Relaxed structures: Be2Re

The outermost plane of Be on both faces of a (10-10) film of Be2Re was replaced by Zn, Ga or Hf. The film has 36 atoms in its cell. They relaxed, at the in-plane lattice that an earlier step gave it.

A (10-10) film of Be2Re, about 11 Å thick, relaxed in PBEsol:
36
Lattice="4.3454 0 0 0 7.0914 0 0 0 23.0678" pbc="T T F"
Be 2.173 1.773 6.45
Re 0 0.479 6.698
Re 0 3.067 6.698
Be 1.026 5.319 7.081
Be 3.319 5.319 7.081
Be 2.173 3.569 7.692
Be 2.173 7.068 7.692
Be 1.099 1.773 8.403
Be 3.246 1.773 8.403
Re 0 3.986 9.014
Be 2.173 5.319 9.015
Re 0 6.651 9.014
Re 2.173 0.435 10.269
Be 0 1.773 10.274
Re 2.173 3.111 10.269
Be 1.11 5.319 10.888
Be 3.236 5.319 10.888
Be 0 0 11.534
Be 0 3.546 11.534
Be 1.11 1.773 12.179
Be 3.236 1.773 12.179
Re 2.173 3.98 12.799
Be 0 5.319 12.794
Re 2.173 6.657 12.799
Re 0 0.441 14.054
Be 2.173 1.773 14.052
Re 0 3.105 14.054
Be 1.099 5.319 14.665
Be 3.246 5.319 14.665
Be 2.173 0.024 15.376
Be 2.173 3.522 15.376
Be 1.026 1.773 15.987
Be 3.319 1.773 15.987
Re 0 4.024 16.37
Re 0 6.613 16.37
Be 2.173 5.319 16.618

A (10-10) film of Be2Re, about 11 Å thick, with Zn for the outermost Be, relaxed in PBEsol:
36
Lattice="4.3454 0 0 0 7.0914 0 0 0 23.177" pbc="T T F"
Zn 2.173 1.773 6.048
Re 0 0.461 6.738
Re 0 3.084 6.738
Be 1.023 5.319 7.143
Be 3.323 5.319 7.143
Be 2.173 3.583 7.749
Be 2.173 7.054 7.749
Be 1.083 1.773 8.46
Be 3.263 1.773 8.46
Re 0 3.985 9.071
Be 2.173 5.319 9.078
Re 0 6.652 9.071
Re 2.173 0.435 10.314
Be 0 1.773 10.332
Re 2.173 3.111 10.314
Be 1.109 5.319 10.949
Be 3.236 5.319 10.949
Be 0 0 11.589
Be 0 3.546 11.589
Be 1.109 1.773 12.228
Be 3.236 1.773 12.228
Be 0 5.319 12.845
Re 2.173 3.98 12.863
Re 2.173 6.657 12.863
Re 0 0.44 14.106
Be 2.173 1.773 14.099
Re 0 3.106 14.106
Be 1.083 5.319 14.717
Be 3.263 5.319 14.717
Be 2.173 0.037 15.428
Be 2.173 3.508 15.428
Be 1.023 1.773 16.034
Be 3.323 1.773 16.034
Re 0 4.007 16.439
Re 0 6.63 16.439
Zn 2.173 5.319 17.129

A (10-10) film of Be2Re, about 11 Å thick, with Ga for the outermost Be, relaxed in PBEsol:
36
Lattice="4.3454 0 0 0 7.0914 0 0 0 23.177" pbc="T T F"
Ga 2.173 1.773 6.064
Re 0 0.443 6.735
Re 0 3.102 6.735
Be 1.021 5.319 7.151
Be 3.325 5.319 7.151
Be 2.173 3.586 7.757
Be 2.173 7.051 7.757
Be 1.087 1.773 8.448
Be 3.258 1.773 8.448
Re 0 3.994 9.076
Be 2.173 5.319 9.082
Re 0 6.643 9.076
Re 2.173 0.433 10.319
Be 0 1.773 10.327
Re 2.173 3.113 10.319
Be 1.109 5.319 10.952
Be 3.237 5.319 10.952
Be 0 0 11.589
Be 0 3.546 11.589
Be 1.109 1.773 12.225
Be 3.237 1.773 12.225
Re 2.173 3.979 12.858
Be 0 5.319 12.85
Re 2.173 6.658 12.858
Re 0 0.448 14.101
Be 2.173 1.773 14.095
Re 0 3.097 14.101
Be 1.087 5.319 14.729
Be 3.258 5.319 14.729
Be 2.173 0.041 15.42
Be 2.173 3.505 15.42
Be 1.021 1.773 16.026
Be 3.325 1.773 16.026
Re 0 3.989 16.442
Re 0 6.648 16.442
Ga 2.173 5.319 17.113

A (10-10) film of Be2Re, about 11 Å thick, with Hf for the outermost Be, relaxed in PBEsol:
36
Lattice="4.3454 0 0 0 7.0914 0 0 0 23.177" pbc="T T F"
Hf 2.173 1.773 5.876
Re 0 0.394 6.727
Re 0 3.152 6.727
Be 1.036 5.319 7.139
Be 3.31 5.319 7.139
Be 2.173 3.568 7.783
Be 2.173 7.069 7.783
Be 1.105 1.773 8.404
Be 3.24 1.773 8.404
Re 0 4.001 9.094
Be 2.173 5.319 9.082
Re 0 6.636 9.094
Re 2.173 0.429 10.312
Be 0 1.773 10.307
Re 2.173 3.117 10.312
Be 1.11 5.319 10.96
Be 3.235 5.319 10.96
Be 0 0 11.589
Be 0 3.546 11.589
Be 1.11 1.773 12.217
Be 3.235 1.773 12.217
Re 2.173 3.974 12.865
Be 0 5.319 12.87
Re 2.173 6.663 12.865
Re 0 0.456 14.084
Be 2.173 1.773 14.095
Re 0 3.09 14.084
Be 1.105 5.319 14.773
Be 3.24 5.319 14.773
Be 2.173 0.023 15.394
Be 2.173 3.523 15.394
Be 1.036 1.773 16.038
Be 3.31 1.773 16.038
Re 0 3.94 16.45
Re 0 6.697 16.45
Hf 2.173 5.319 17.301
